Relaxed structures: Ti2Cl3Br3

Biaxial strain was applied to Ti2Cl3Br3 in the (010) plane. Positive strain is tensile. Indices refer to the conventional cell of the ordered crystal (Amm2). On the hexagonal axes of the simpler crystal in which Cl and Br aren't told apart, (010) is of the type {10-10}. The atoms and the rest of the lattice relaxed, so that the only stress is the imposed one.

Ti2Cl3Br3 (Amm2), relaxed in rev-vdW-DF2 (VASP):
{"group": "Amm2", "cell": {"a": 5.798, "b": 11.065, "c": 6.429}, "sites": [["Br", "2a", 0, 0, 0.6711], ["Br", "4e", 0.5, 0.1638, 0.8467], ["Cl", "2b", 0.5, 0, 0.2972], ["Cl", "4d", 0, 0.1516, 0.1615], ["Ti", "4c", 0.2348, 0, 0.0016]]}

Ti2Cl3Br3 (Amm2), relaxed in BEEF-vdW (VASP):
{"group": "Amm2", "cell": {"a": 5.899, "b": 11.715, "c": 6.799}, "sites": [["Br", "2a", 0, 0, 0.6871], ["Br", "4e", 0.5, 0.1549, 0.8543], ["Cl", "2b", 0.5, 0, 0.2811], ["Cl", "4d", 0, 0.1443, 0.1536], ["Ti", "4c", 0.2313, 0, 0.0019]]}

Ti2Cl3Br3 (Amm2), -1.5% biaxial strain in the (010) plane, relaxed in r2SCAN+D3(BJ) (VASP):
{"group": "Amm2", "cell": {"a": 5.724, "b": 11.17, "c": 6.341}, "sites": [["Br", "2a", 0, 0, 0.3326], ["Br", "4e", 0.5, 0.1618, 0.1558], ["Cl", "2b", 0.5, 0, 0.6985], ["Cl", "4d", 0, 0.1515, 0.8372], ["Ti", "4c", 0.2328, 0, 0.9975]]}

Ti2Cl3Br3 (Amm2), -1.5% biaxial strain in the (010) plane, relaxed in rev-vdW-DF2 (VASP):
{"group": "Amm2", "cell": {"a": 5.711, "b": 11.153, "c": 6.332}, "sites": [["Br", "2a", 0, 0, 0.3338], ["Br", "4e", 0.5, 0.1639, 0.1565], ["Cl", "2b", 0.5, 0, 0.6959], ["Cl", "4d", 0, 0.151, 0.8364], ["Ti", "4c", 0.2375, 0, 0.9983]]}

Ti2Cl3Br3 (Amm2), +1.5% biaxial strain in the (010) plane, relaxed in r2SCAN+D3(BJ) (VASP):
{"group": "Amm2", "cell": {"a": 5.898, "b": 11.003, "c": 6.534}, "sites": [["Br", "2a", 0, 0, 0.6776], ["Br", "4e", 0.5, 0.1616, 0.8499], ["Cl", "2b", 0.5, 0, 0.2886], ["Cl", "4d", 0, 0.1526, 0.1585], ["Ti", "4c", 0.2292, 0, 0.0024]]}

Ti2Cl3Br3 (Amm2), +1.5% biaxial strain in the (010) plane, relaxed in rev-vdW-DF2 (VASP):
{"group": "Amm2", "cell": {"a": 5.885, "b": 10.985, "c": 6.525}, "sites": [["Br", "2a", 0, 0, 0.6763], ["Br", "4e", 0.5, 0.1636, 0.8496], ["Cl", "2b", 0.5, 0, 0.2905], ["Cl", "4d", 0, 0.1523, 0.1592], ["Ti", "4c", 0.2325, 0, 0.0017]]}

Ti2Cl3Br3 (Amm2), +3% biaxial strain in the (010) plane, relaxed in r2SCAN+D3(BJ) (VASP):
{"group": "Amm2", "cell": {"a": 5.986, "b": 10.934, "c": 6.631}, "sites": [["Br", "2a", 0, 0, 0.683], ["Br", "4e", 0.5, 0.1614, 0.8527], ["Cl", "2b", 0.5, 0, 0.2824], ["Cl", "4d", 0, 0.1531, 0.1561], ["Ti", "4c", 0.2277, 0, 0.0025]]}

Ti2Cl3Br3 (Amm2), +3% biaxial strain in the (010) plane, relaxed in rev-vdW-DF2 (VASP):
{"group": "Amm2", "cell": {"a": 5.972, "b": 10.914, "c": 6.622}, "sites": [["Br", "2a", 0, 0, 0.6816], ["Br", "4e", 0.5, 0.1633, 0.8525], ["Cl", "2b", 0.5, 0, 0.2842], ["Cl", "4d", 0, 0.1528, 0.1568], ["Ti", "4c", 0.2306, 0, 0.0018]]}

Ti2Cl3Br3 (Amm2), +3% biaxial strain in the (010) plane, relaxed in BEEF-vdW (VASP):
{"group": "Amm2", "cell": {"a": 6.076, "b": 11.513, "c": 7.004}, "sites": [["Br", "2a", 0, 0, 0.6973], ["Br", "4e", 0.5, 0.1551, 0.8596], ["Cl", "2b", 0.5, 0, 0.2696], ["Cl", "4d", 0, 0.1462, 0.1487], ["Ti", "4c", 0.2279, 0, 0.0021]]}

Ti2Cl3Br3 (Amm2), +3% biaxial strain in the (010) plane, other dimensions held, relaxed in r2SCAN+D3(BJ) (VASP):
{"group": "Amm2", "cell": {"a": 5.986, "b": 11.079, "c": 6.631}, "sites": [["Br", "2a", 0, 0, 0.683], ["Br", "4e", 0.5, 0.1596, 0.8528], ["Cl", "2b", 0.5, 0, 0.2824], ["Cl", "4d", 0, 0.1513, 0.1559], ["Ti", "4c", 0.2277, 0, 0.0025]]}

Ti2Cl3Br3 (Amm2), +3% biaxial strain in the (010) plane, other dimensions held, relaxed in rev-vdW-DF2 (VASP):
{"group": "Amm2", "cell": {"a": 5.972, "b": 11.065, "c": 6.622}, "sites": [["Br", "2a", 0, 0, 0.6816], ["Br", "4e", 0.5, 0.1614, 0.8525], ["Cl", "2b", 0.5, 0, 0.2842], ["Cl", "4d", 0, 0.151, 0.1567], ["Ti", "4c", 0.2305, 0, 0.0018]]}
